Relaxed structures: AuSn2Sb2

In AuSn2Sb2, every Sn atom was replaced by In or Bi. Each began in the structure of AuSn2Sb2, and the atoms and the lattice relaxed within its symmetry.

AuBi2Sb2 (Aea2), held on the lattice of AuSn2Sb2, relaxed in PBEsol:
{"group": "Aea2", "cell": {"a": 6.567, "b": 12.065, "c": 6.408}, "sites": [["Au", "4a", 0, 0, 0.9783], ["Bi", "8b", 0.169, 0.1538, 0.6607], ["Sb", "8b", 0.1567, 0.3869, 0.8301]]}
